Relaxed structures: Co2Ga3

One point defect at a time was put into Co2Ga3: Ga-on-Co antisite; Co interstitial; Ga interstitial. The perfect cell has 30 atoms. Its lattice was held, and the atoms relaxed.

A neutral Ga-on-Co antisite in Co2Ga3 (P-3m1), 30-atom cell, relaxed in r2SCAN:
{"group": "P31m", "cell": {"a": 6.911, "c": 9.691}, "sites": [["Co", "1a", 0, 0, 0.4339], ["Co", "2b", "1/3", "2/3", 0.4269], ["Co", "2b", "1/3", "2/3", 0.9294], ["Co", "3c", 0, 0.6686, 0.5689], ["Co", "3c", 0, 0.6922, 0.0656], ["Ga", "1a", 0, 0, 0.1957], ["Ga", "1a", 0, 0, 0.675], ["Ga", "1a", 0, 0, 0.9298], ["Ga", "2b", "1/3", "2/3", 0.1798], ["Ga", "2b", "1/3", "2/3", 0.6758], ["Ga", "3c", 0, 0.3351, 0.4981], ["Ga", "3c", 0, 0.3569, 0.0136], ["Ga", "3c", 0, 0.641, 0.8153], ["Ga", "3c", 0, 0.6646, 0.3191]]}

A neutral Ga-on-Co antisite in Co2Ga3 (P-3m1), 30-atom cell, relaxed in PBEsol:
{"group": "P31m", "cell": {"a": 6.894, "c": 9.674}, "sites": [["Co", "1a", 0, 0, 0.434], ["Co", "2b", "1/3", "2/3", 0.4269], ["Co", "2b", "1/3", "2/3", 0.9294], ["Co", "3c", 0, 0.6685, 0.5688], ["Co", "3c", 0, 0.6915, 0.0657], ["Ga", "1a", 0, 0, 0.1955], ["Ga", "1a", 0, 0, 0.6753], ["Ga", "1a", 0, 0, 0.9299], ["Ga", "2b", "1/3", "2/3", 0.1798], ["Ga", "2b", "1/3", "2/3", 0.6757], ["Ga", "3c", 0, 0.3351, 0.4979], ["Ga", "3c", 0, 0.3562, 0.0139], ["Ga", "3c", 0, 0.6413, 0.8152], ["Ga", "3c", 0, 0.6646, 0.319]]}

A neutral Co interstitial in Co2Ga3 (P-3m1), 30-atom cell, relaxed in r2SCAN:
{"group": "P-31m", "cell": {"a": 6.911, "c": 9.691}, "sites": [["Co", "1b", 0, 0, 0.5], ["Co", "6k", 0, 0.3257, 0.3241], ["Co", "6k", 0, 0.3399, 0.821], ["Ga", "2e", 0, 0, 0.2349], ["Ga", "4h", "1/3", "2/3", 0.2501], ["Ga", "6k", 0, 0.3327, 0.0705], ["Ga", "6k", 0, 0.3437, 0.5738]]}

A neutral Co interstitial in Co2Ga3 (P-3m1), 30-atom cell, relaxed in PBEsol:
{"group": "P-31m", "cell": {"a": 6.894, "c": 9.674}, "sites": [["Co", "1b", 0, 0, 0.5], ["Co", "6k", 0, 0.3259, 0.3239], ["Co", "6k", 0, 0.3398, 0.821], ["Ga", "2e", 0, 0, 0.2344], ["Ga", "4h", "1/3", "2/3", 0.2505], ["Ga", "6k", 0, 0.3327, 0.0704], ["Ga", "6k", 0, 0.3437, 0.5736]]}

A neutral Ga interstitial in Co2Ga3 (P-3m1), 30-atom cell, relaxed in r2SCAN:
31
Lattice="0 6.9113 0 -5.9854 3.4556 0 0 0 9.6912" pbc="T T T"
Ga -1.918 3.481 0.035
Ga -3.93 6.966 0.035
Co -3.966 2.385 0.773
Co -5.903 5.74 0.773
Co -1.895 5.817 0.762
Ga -1.962 1.209 1.717
Ga -3.828 4.701 1.704
Ga -5.919 8.063 1.717
Co -5.816 3.554 2.522
Ga -0.119 2.51 3.14
Ga -3.871 9.009 3.14
Ga -1.904 5.812 3.156
Co -1.875 1.153 4.175
Ga -4.018 4.591 4.216
Co -5.925 8.167 4.175
Ga -1.793 3.419 5.015
Ga -3.922 7.105 5.015
Ga -0.085 6.862 5.164
Co -3.888 2.491 5.547
Co -5.772 5.754 5.547
Co -2.11 5.693 5.558
Ga -1.945 1.205 6.636
Ga -5.915 8.08 6.636
Ga -3.946 4.633 6.789
Ga -3.937 2.327 8.011
Ga -5.939 5.794 8.011
Ga -1.92 5.803 8.002
Co -1.967 1.202 9.022
Co -5.927 8.063 9.022
Co -3.889 4.666 9.08
Ga -5.925 3.49 9.602

A neutral Ga interstitial in Co2Ga3 (P-3m1), 30-atom cell, relaxed in PBEsol:
31
Lattice="0 6.8939 0 -5.9703 3.4469 0 0 0 9.6738" pbc="T T T"
Ga -1.914 3.472 0.036
Ga -3.921 6.947 0.036
Co -3.953 2.377 0.766
Co -5.889 5.729 0.766
Co -1.895 5.8 0.751
Ga -1.953 1.2 1.715
Ga -3.816 4.691 1.705
Ga -5.907 8.05 1.715
Co -5.789 3.552 2.536
Ga -0.116 2.507 3.132
Ga -1.899 5.797 3.147
Ga -3.857 8.987 3.132
Co -1.87 1.148 4.169
Ga -4.008 4.58 4.207
Co -5.911 8.147 4.169
Ga -1.793 3.412 5.003
Ga -3.912 7.082 5.003
Ga -0.082 6.847 5.165
Co -3.88 2.481 5.538
Co -5.762 5.74 5.538
Co -2.101 5.681 5.549
Ga -1.944 1.203 6.624
Ga -5.901 8.056 6.624
Ga -3.934 4.623 6.773
Ga -3.928 2.321 7.994
Ga -5.924 5.778 7.994
Ga -1.916 5.787 7.985
Co -1.96 1.199 9.006
Co -5.912 8.044 9.006
Co -3.886 4.65 9.064
Ga -5.911 3.481 9.588
